Relaxed structures: Pt5Cu

Films of Pt5Cu with (110) faces were cut to different thicknesses. Each has the bulk's composition, and bare surfaces. Indices refer to the conventional cell of the ordered crystal (P4/mmm). On the cubic axes of the simpler crystal in which Cu and Pt aren't told apart, (110) is of the type {100}. The in-plane lattice was held at the bulk's, and all atoms relaxed.

The (110) surface of Pt5Cu (P4/mmm), 3.9 Å film, relaxed in r2SCAN:
12
Lattice="11.5007 0 0 0 3.914 0 0 0 14.9391" pbc="T T F"
Pt 1.909 0 6.504
Pt 9.592 0 6.504
Pt 0 1.957 6.505
Cu 5.75 0 6.598
Pt 3.862 1.957 6.557
Pt 7.639 1.957 6.557
Cu 5.75 1.957 8.342
Pt 0 0 8.434
Pt 3.862 0 8.382
Pt 7.639 0 8.382
Pt 1.909 1.957 8.435
Pt 9.592 1.957 8.435

The (110) surface of Pt5Cu (P4/mmm), 3.9 Å film, relaxed in PBEsol:
12
Lattice="11.4126 0 0 0 3.8967 0 0 0 14.9391" pbc="T T F"
Pt 1.902 0 6.511
Pt 9.51 0 6.511
Pt 0 1.948 6.511
Cu 5.706 0 6.592
Pt 3.838 1.948 6.557
Pt 7.575 1.948 6.557
Cu 5.706 1.948 8.347
Pt 0 0 8.428
Pt 3.838 0 8.382
Pt 7.575 0 8.382
Pt 1.902 1.948 8.428
Pt 9.51 1.948 8.428

The (110) surface of Pt5Cu (P4/mmm), 5.8 Å film, relaxed in r2SCAN:
18
Lattice="11.5007 0 0 0 3.914 0 0 0 16.8782" pbc="T T F"
Pt 1.974 0 6.542
Cu 5.75 0 6.479
Pt 9.527 0 6.542
Pt 0 1.957 6.546
Pt 3.948 1.957 6.559
Pt 7.552 1.957 6.559
Pt 0 0 8.439
Pt 4.027 0 8.439
Pt 7.474 0 8.439
Pt 1.984 1.957 8.439
Cu 5.75 1.957 8.439
Pt 9.517 1.957 8.439
Pt 1.974 0 10.337
Pt 9.527 0 10.337
Pt 0 1.957 10.333
Pt 3.948 1.957 10.319
Pt 7.552 1.957 10.319
Cu 5.75 0 10.399

The (110) surface of Pt5Cu (P4/mmm), 5.8 Å film, relaxed in PBEsol:
18
Lattice="11.4126 0 0 0 3.8967 0 0 0 16.8782" pbc="T T F"
Pt 1.96 0 6.548
Cu 5.706 0 6.494
Pt 9.453 0 6.548
Pt 0 1.948 6.551
Pt 3.913 1.948 6.567
Pt 7.5 1.948 6.567
Pt 0 0 8.439
Pt 3.982 0 8.439
Pt 7.431 0 8.439
Pt 1.964 1.948 8.439
Cu 5.706 1.948 8.439
Pt 9.449 1.948 8.439
Pt 1.96 0 10.33
Pt 9.453 0 10.33
Pt 0 1.948 10.327
Pt 3.913 1.948 10.311
Pt 7.5 1.948 10.311
Cu 5.706 0 10.384

The (110) surface of Pt5Cu (P4/mmm), 7.8 Å film, relaxed in r2SCAN:
24
Lattice="11.5007 0 0 0 3.914 0 0 0 18.8173" pbc="T T F"
Pt 1.94 0 6.541
Cu 5.75 0 6.51
Pt 9.56 0 6.541
Pt 0 1.957 6.529
Pt 3.929 1.957 6.556
Pt 7.572 1.957 6.556
Pt 4.008 0 8.445
Pt 7.492 0 8.445
Cu 5.75 1.957 8.407
Pt 0 0 8.452
Pt 1.988 1.957 8.454
Pt 9.512 1.957 8.454
Pt 1.988 0 10.364
Cu 5.75 0 10.41
Pt 9.512 0 10.364
Pt 0 1.957 10.365
Pt 4.008 1.957 10.372
Pt 7.492 1.957 10.372
Pt 0 0 12.288
Pt 3.929 0 12.262
Pt 7.572 0 12.262
Pt 1.94 1.957 12.276
Cu 5.75 1.957 12.308
Pt 9.56 1.957 12.276

The (110) surface of Pt5Cu (P4/mmm), 7.8 Å film, relaxed in PBEsol:
24
Lattice="11.4126 0 0 0 3.8967 0 0 0 18.8173" pbc="T T F"
Cu 5.706 0 6.518
Pt 0 1.948 6.542
Pt 1.934 0 6.551
Pt 9.478 0 6.551
Pt 3.901 1.948 6.565
Pt 7.512 1.948 6.565
Pt 3.968 0 8.446
Pt 7.445 0 8.446
Cu 5.706 1.948 8.419
Pt 0 0 8.452
Pt 1.972 1.948 8.454
Pt 9.44 1.948 8.454
Pt 1.972 0 10.363
Cu 5.706 0 10.398
Pt 9.44 0 10.363
Pt 0 1.948 10.365
Pt 3.968 1.948 10.372
Pt 7.445 1.948 10.372
Pt 0 0 12.275
Pt 3.901 0 12.253
Pt 7.512 0 12.253
Pt 1.934 1.948 12.266
Cu 5.706 1.948 12.299
Pt 9.478 1.948 12.266
